Relaxed structures: Sr2CuO4

In Sr2CuO4, one Cu atom in 5 was replaced by Ni or Zn. All runs used one cell of 35 atoms, in which the atoms and the lattice relaxed.

Sr2CuO4 (I4/mmm), relaxed in LDA (VASP):
{"group": "I4/mmm", "cell": {"a": 3.795, "c": 12.065}, "sites": [["Cu", "2a", 0, 0, 0], ["O", "4c", 0, 0.5, 0], ["O", "4e", 0, 0, 0.1572], ["Sr", "4e", 0, 0, 0.3588]]}

Ni substituting for Cu in Sr2CuO4 (I4/mmm), 1 in 5, spin-polarized, relaxed in LDA (VASP):
{"group": "I4/m", "cell": {"a": 8.465, "c": 12.073}, "sites": [["Cu", "8h", 0.1005, 0.3001, 0.5], ["Ni", "2a", 0, 0, 0], ["O", "4c", 0, 0.5, 0], ["O", "4e", 0, 0, 0.1569], ["O", "8h", 0.0982, 0.7986, 0.5], ["O", "8h", 0.0983, 0.8042, 0], ["O", "16i", 0.1011, 0.3003, 0.343], ["Sr", "4e", 0, 0, 0.3584], ["Sr", "16i", 0.0993, 0.2995, 0.1414]]}

Zn substituting for Cu in Sr2CuO4 (I4/mmm), 1 in 5, relaxed in LDA (VASP):
{"group": "I4/m", "cell": {"a": 8.511, "c": 12.093}, "sites": [["Cu", "8h", 0.0994, 0.2998, 0.5], ["O", "4c", 0, 0.5, 0], ["O", "4e", 0, 0, 0.1612], ["O", "8h", 0.0979, 0.798, 0.5], ["O", "8h", 0.1023, 0.7931, 0], ["O", "16i", 0.0993, 0.3, 0.3428], ["Sr", "4e", 0, 0, 0.3598], ["Sr", "16i", 0.1004, 0.3, 0.1414], ["Zn", "2a", 0, 0, 0]]}
